Relaxed structures: SrTiF6

In SrTiF6, every Ti atom was replaced by Sn or Hf. Each began in the structure of SrTiF6, and the atoms and the lattice relaxed within its symmetry.

SrTiF6 (R-3m), relaxed in r2SCAN (our DFT code):
{"group": "R-3m", "cell": {"a": 7.157, "c": 6.985}, "sites": [["F", "18h", 0.094, 0.547, 0.3289], ["Sr", "3a", 0, 0, 0], ["Ti", "3b", 0, 0, 0.5]]}

SrTiF6 (R-3m), relaxed in LDA (GPAW):
{"group": "R-3m", "cell": {"a": 6.997, "c": 6.834}, "sites": [["F", "18h", 0.0906, 0.5453, 0.3316], ["Sr", "3a", 0, 0, 0], ["Ti", "3b", 0, 0, 0.5]]}

SrTiF6 (R-3m), relaxed in r2SCAN+rVV10 (our DFT code):
{"group": "R-3m", "cell": {"a": 7.115, "c": 6.943}, "sites": [["F", "18h", 0.0929, 0.5465, 0.3298], ["Sr", "3a", 0, 0, 0], ["Ti", "3b", 0, 0, 0.5]]}

SrSnF6 (R-3m), unstable to distortion according to a learned potential, relaxed in r2SCAN (our DFT code):
{"group": "R-3m", "cell": {"a": 7.26, "c": 7.223}, "sites": [["F", "18h", 0.0891, 0.5446, 0.3371], ["Sn", "3b", 0, 0, 0.5], ["Sr", "3a", 0, 0, 0]]}

SrSnF6 (R-3m), unstable to distortion according to a learned potential, relaxed in LDA (GPAW):
{"group": "R-3m", "cell": {"a": 7.095, "c": 7.076}, "sites": [["F", "18h", 0.0869, 0.5435, 0.3406], ["Sn", "3b", 0, 0, 0.5], ["Sr", "3a", 0, 0, 0]]}

SrSnF6 (R-3m), unstable to distortion according to a learned potential, relaxed in r2SCAN+rVV10 (our DFT code):
{"group": "R-3m", "cell": {"a": 7.217, "c": 7.179}, "sites": [["F", "18h", 0.0883, 0.5441, 0.3383], ["Sn", "3b", 0, 0, 0.5], ["Sr", "3a", 0, 0, 0]]}

SrHfF6 (R-3m), unstable to distortion according to a learned potential, relaxed in LDA (GPAW):
{"group": "R-3m", "cell": {"a": 7.115, "c": 7.206}, "sites": [["F", "18h", 0.0824, 0.5412, 0.338], ["Hf", "3b", 0, 0, 0.5], ["Sr", "3a", 0, 0, 0]]}

SrHfF6 (R-3m), unstable to distortion according to a learned potential, relaxed in r2SCAN+rVV10 (our DFT code):
{"group": "R-3m", "cell": {"a": 7.232, "c": 7.315}, "sites": [["F", "18h", 0.0844, 0.5422, 0.3365], ["Hf", "3b", 0, 0, 0.5], ["Sr", "3a", 0, 0, 0]]}

SrHfF6 (R-3m), held on the lattice of SrTiF6, relaxed in r2SCAN (our DFT code):
{"group": "R-3m", "cell": {"a": 7.157, "c": 6.985}, "sites": [["F", "18h", 0.0826, 0.5413, 0.3414], ["Hf", "3b", 0, 0, 0.5], ["Sr", "3a", 0, 0, 0]]}

SrHfF6 (R-3m), held on the lattice of SrTiF6, relaxed in PBEsol (our DFT code):
{"group": "R-3m", "cell": {"a": 7.151, "c": 6.968}, "sites": [["F", "18h", 0.0822, 0.5411, 0.3416], ["Hf", "3b", 0, 0, 0.5], ["Sr", "3a", 0, 0, 0]]}

SrHfF6 (R-3m), held on the lattice of SrTiF6, relaxed in LDA (GPAW):
{"group": "R-3m", "cell": {"a": 6.997, "c": 6.832}, "sites": [["F", "18h", 0.0793, 0.5397, 0.3434], ["Hf", "3b", 0, 0, 0.5], ["Sr", "3a", 0, 0, 0]]}

SrHfF6 (R-3m), held on the lattice of SrTiF6, relaxed in r2SCAN+rVV10 (our DFT code):
{"group": "R-3m", "cell": {"a": 7.114, "c": 6.943}, "sites": [["F", "18h", 0.0816, 0.5408, 0.342], ["Hf", "3b", 0, 0, 0.5], ["Sr", "3a", 0, 0, 0]]}
